Relaxed structures: Bi2Te2S

A uniaxial stress strained Bi2Te2S along [11-20]. Positive strain is tensile. The atoms and the rest of the lattice relaxed, so that the only stress is the imposed one.

Bi2Te2S (R-3m), relaxed in r2SCAN+rVV10+SOC (our DFT code):
{"group": "R-3m", "cell": {"a": 4.269, "c": 30.114}, "sites": [["Bi", "6c", 0, 0, 0.3909], ["S", "3a", 0, 0, 0], ["Te", "6c", 0, 0, 0.2166]]}

Bi2Te2S (R-3m), relaxed in LDA (SIESTA):
{"group": "R-3m", "cell": {"a": 4.246, "c": 29.035}, "sites": [["Bi", "6c", 0, 0, 0.3917], ["S", "3a", 0, 0, 0], ["Te", "6c", 0, 0, 0.2133]]}

Bi2Te2S (R-3m), -1% uniaxial strain along [11-20], relaxed in r2SCAN+rVV10 (our DFT code):
{"group": "C2/m", "cell": {"a": 7.388, "b": 4.214, "c": 10.498, "beta": 103.93}, "sites": [["Bi", "4i", 0.1094, 0.5, 0.8293], ["S", "2a", 0, 0, 0], ["Te", "4i", 0.2178, 0, 0.6543]]}

Bi2Te2S (R-3m), -1% uniaxial strain along [11-20], relaxed in rVV10 (our DFT code):
{"group": "C2/m", "cell": {"a": 7.531, "b": 4.295, "c": 10.429, "beta": 104.3}, "sites": [["Bi", "4i", 0.1079, 0.5, 0.8255], ["S", "2a", 0, 0, 0], ["Te", "4i", 0.2148, 0, 0.6463]]}

Bi2Te2S (R-3m), -1% uniaxial strain along [11-20], relaxed in LDA (SIESTA):
{"group": "C2/m", "cell": {"a": 7.369, "b": 4.203, "c": 10.044, "beta": 104.55}, "sites": [["Bi", "4i", 0.1078, 0.5, 0.8248], ["S", "2a", 0, 0, 0], ["Te", "4i", 0.2127, 0, 0.64]]}

Bi2Te2S (R-3m), -2% uniaxial strain along [11-20], relaxed in r2SCAN+rVV10 (our DFT code):
{"group": "C2/m", "cell": {"a": 7.404, "b": 4.171, "c": 10.554, "beta": 104.24}, "sites": [["Bi", "4i", 0.109, 0.5, 0.8292], ["S", "2a", 0, 0, 0], ["Te", "4i", 0.2174, 0, 0.6543]]}

Bi2Te2S (R-3m), -2% uniaxial strain along [11-20], relaxed in rVV10 (our DFT code):
{"group": "C2/m", "cell": {"a": 7.548, "b": 4.251, "c": 10.486, "beta": 104.59}, "sites": [["Bi", "4i", 0.1074, 0.5, 0.8255], ["S", "2a", 0, 0, 0], ["Te", "4i", 0.2145, 0, 0.6463]]}

Bi2Te2S (R-3m), -2% uniaxial strain along [11-20], relaxed in LDA (SIESTA):
{"group": "C2/m", "cell": {"a": 7.386, "b": 4.161, "c": 10.1, "beta": 104.84}, "sites": [["Bi", "4i", 0.1073, 0.5, 0.8247], ["S", "2a", 0, 0, 0], ["Te", "4i", 0.2125, 0, 0.64]]}

Bi2Te2S (R-3m), -3% uniaxial strain along [11-20], relaxed in r2SCAN+rVV10 (our DFT code):
{"group": "C2/m", "cell": {"a": 7.421, "b": 4.129, "c": 10.611, "beta": 104.55}, "sites": [["Bi", "4i", 0.1087, 0.5, 0.8292], ["S", "2a", 0, 0, 0], ["Te", "4i", 0.2171, 0, 0.6542]]}

Bi2Te2S (R-3m), -3% uniaxial strain along [11-20], relaxed in rVV10 (our DFT code):
{"group": "C2/m", "cell": {"a": 7.565, "b": 4.208, "c": 10.547, "beta": 104.9}, "sites": [["Bi", "4i", 0.1069, 0.5, 0.8256], ["S", "2a", 0, 0, 0], ["Te", "4i", 0.2141, 0, 0.6464]]}

Bi2Te2S (R-3m), -3% uniaxial strain along [11-20], relaxed in r2SCAN+rVV10+SOC (our DFT code):
{"group": "C2/m", "cell": {"a": 7.446, "b": 4.141, "c": 10.516, "beta": 104.71}, "sites": [["Bi", "4i", 0.1076, 0.5, 0.8274], ["S", "2a", 0, 0, 0], ["Te", "4i", 0.2153, 0, 0.6499]]}

Bi2Te2S (R-3m), -3% uniaxial strain along [11-20], relaxed in LDA (SIESTA):
{"group": "C2/m", "cell": {"a": 7.404, "b": 4.118, "c": 10.161, "beta": 105.14}, "sites": [["Bi", "4i", 0.107, 0.5, 0.8247], ["S", "2a", 0, 0, 0], ["Te", "4i", 0.2124, 0, 0.6401]]}

Bi2Te2S (R-3m), -3% uniaxial strain along [11-20], other dimensions held, relaxed in r2SCAN+rVV10 (our DFT code):
{"group": "C2/m", "cell": {"a": 7.373, "b": 4.129, "c": 10.437, "beta": 103.62}, "sites": [["Bi", "4i", 0.111, 0.5, 0.8277], ["S", "2a", 0, 0, 0], ["Te", "4i", 0.2219, 0, 0.6505]]}

Bi2Te2S (R-3m), -3% uniaxial strain along [11-20], other dimensions held, relaxed in rVV10 (our DFT code):
{"group": "C2/m", "cell": {"a": 7.514, "b": 4.208, "c": 10.367, "beta": 103.98}, "sites": [["Bi", "4i", 0.1088, 0.5, 0.8244], ["S", "2a", 0, 0, 0], ["Te", "4i", 0.2183, 0, 0.643]]}

Bi2Te2S (R-3m), -3% uniaxial strain along [11-20], other dimensions held, relaxed in LDA (SIESTA):
{"group": "C2/m", "cell": {"a": 7.353, "b": 4.118, "c": 9.984, "beta": 104.21}, "sites": [["Bi", "4i", 0.1087, 0.5, 0.8237], ["S", "2a", 0, 0, 0], ["Te", "4i", 0.2162, 0, 0.6369]]}
